Relaxed structures: CsAgSiAs2

One point defect at a time was put into CsAgSiAs2: As vacancy; Ag vacancy. The perfect cell has 30 atoms. Its lattice was held, and the atoms relaxed.

CsAgSiAs2 (C2/m), relaxed in r2SCAN:
{"group": "C2/m", "cell": {"a": 6.192, "b": 13.923, "c": 6.886, "beta": 90.0}, "sites": [["Ag", "4e", 0.25, 0.25, 0], ["As", "8j", 0.25, 0.3408, 0.3135], ["Cs", "4i", 0.2498, 0, 0.2469], ["Si", "4h", 0, 0.25, 0.5]]}

CsAgSiAs2 (C2/m), relaxed in PBEsol:
{"group": "C2/m", "cell": {"a": 6.121, "b": 13.557, "c": 6.833, "beta": 90.0}, "sites": [["Ag", "4e", 0.25, 0.25, 0], ["As", "8j", 0.2499, 0.3443, 0.3105], ["Cs", "4i", 0.2499, 0, 0.2489], ["Si", "4h", 0, 0.25, 0.5]]}

A neutral As vacancy in CsAgSiAs2 (C2/m), 30-atom cell, relaxed in r2SCAN:
29
Lattice="6.1917 0 -6.8864 -3.0958 -6.9614 -6.8864 -3.0958 6.9614 -6.8864" pbc="T T T"
As 0.069 1.141 -18.381
Si -1.518 -0.043 -17.062
Si 1.628 0.006 -16.887
As -0.034 -1.257 -15.658
Cs 0.065 3.348 -15.364
Ag 3.038 6.896 -13.753
Ag -3.27 -0.096 -13.578
Ag -0.346 0.038 -13.517
As 3.029 -0.669 -12.192
Cs 0.104 -3.548 -12.096
Cs 3.104 3.564 -11.92
As 0.086 5.726 -11.612
As -3.146 -1.329 -11.366
As -0.303 1.34 -11.345
Si 1.527 0.097 -10.47
Si -1.545 -0.211 -10.013
As 0.3 -1.468 -9.146
As 3.114 1.246 -9.127
As -0.059 -5.833 -8.906
Cs -3.094 -3.663 -8.557
Cs 0.001 3.537 -8.456
Ag -2.9 0.207 -7.885
Ag 0.17 -0.075 -7.031
Ag 3.181 -0.001 -6.933
Cs -0.093 -3.425 -5.265
As 0.127 1.255 -4.886
Si -1.577 0.104 -3.695
Si 1.559 -0.03 -3.483
As -0.121 -1.21 -2.278

A neutral As vacancy in CsAgSiAs2 (C2/m), 30-atom cell, relaxed in PBEsol:
29
Lattice="6.1206 0 -6.8325 -3.0603 -6.7787 -6.8325 -3.0603 6.7787 -6.8325" pbc="T T T"
As 0.137 1.123 -18.218
Si -1.466 -0.051 -16.902
Si 1.666 -0.047 -16.72
As -0.006 -1.279 -15.479
Cs 0.09 3.226 -15.23
Ag 2.947 6.718 -13.617
Ag -3.317 -0.099 -13.453
Ag -0.432 0.034 -13.396
As 2.981 -0.627 -12.151
Cs 0.144 -3.473 -11.992
Cs 3.082 3.482 -11.807
As 0.115 5.556 -11.546
As -3.101 -1.395 -11.313
As -0.353 1.368 -11.272
Si 1.489 0.123 -10.408
Si -1.536 -0.235 -9.961
As 0.309 -1.474 -9.073
As 3.064 1.265 -9.041
As -0.036 -5.65 -8.794
Cs -3.046 -3.613 -8.512
Cs 0.003 3.466 -8.404
Ag -2.812 0.177 -7.826
Ag 0.135 -0.045 -7.017
Ag 3.097 0.008 -6.885
Cs -0.098 -3.253 -5.237
As 0.14 1.263 -4.889
Si -1.564 0.122 -3.679
Si 1.557 -0.016 -3.457
As -0.127 -1.175 -2.232

A neutral Ag vacancy in CsAgSiAs2 (C2/m), 30-atom cell, spin-polarized, relaxed in r2SCAN:
{"group": "P-1", "cell": {"a": 9.261, "b": 10.27, "c": 10.27, "alpha": 85.35, "beta": 72.72, "gamma": 72.72}, "sites": [["Ag", "1a", 0, 0, 0], ["Ag", "2i", 0.3254, 0.838, 0.8343], ["Ag", "2i", 0.3508, 0.3255, 0.3259], ["As", "2i", 0.0978, 0.5169, 0.6741], ["As", "2i", 0.1036, 0.1969, 0.0171], ["As", "2i", 0.226, 0.8208, 0.636], ["As", "2i", 0.2322, 0.1365, 0.3203], ["As", "2i", 0.4354, 0.8484, 0.0278], ["As", "2i", 0.4431, 0.5274, 0.3454], ["Cs", "2i", 0.0766, 0.8155, 0.3391], ["Cs", "2i", 0.2496, 0.5037, 0.9989], ["Cs", "2i", 0.415, 0.1668, 0.6646], ["Si", "2i", 0, 0.2534, 0.2551], ["Si", "2i", 0.3291, 0.5834, 0.5822], ["Si", "2i", 0.3338, 0.0838, 0.0846]]}

A neutral Ag vacancy in CsAgSiAs2 (C2/m), 30-atom cell, spin-polarized, relaxed in PBEsol:
{"group": "P-1", "cell": {"a": 9.173, "b": 10.099, "c": 10.099, "alpha": 84.32, "beta": 72.44, "gamma": 72.44}, "sites": [["Ag", "1a", 0, 0, 0], ["Ag", "2i", 0.3209, 0.8399, 0.8358], ["Ag", "2i", 0.3585, 0.3218, 0.3223], ["As", "2i", 0.0946, 0.513, 0.6726], ["As", "2i", 0.1028, 0.1989, 0.0135], ["As", "2i", 0.2258, 0.8246, 0.6334], ["As", "2i", 0.2344, 0.1336, 0.3254], ["As", "2i", 0.434, 0.844, 0.0297], ["As", "2i", 0.443, 0.5294, 0.3406], ["Cs", "2i", 0.078, 0.8157, 0.3395], ["Cs", "2i", 0.2481, 0.5029, 0.9975], ["Cs", "2i", 0.415, 0.1681, 0.6652], ["Si", "2i", 0.0011, 0.2543, 0.2559], ["Si", "2i", 0.3282, 0.5825, 0.5821], ["Si", "2i", 0.3342, 0.0835, 0.0853]]}
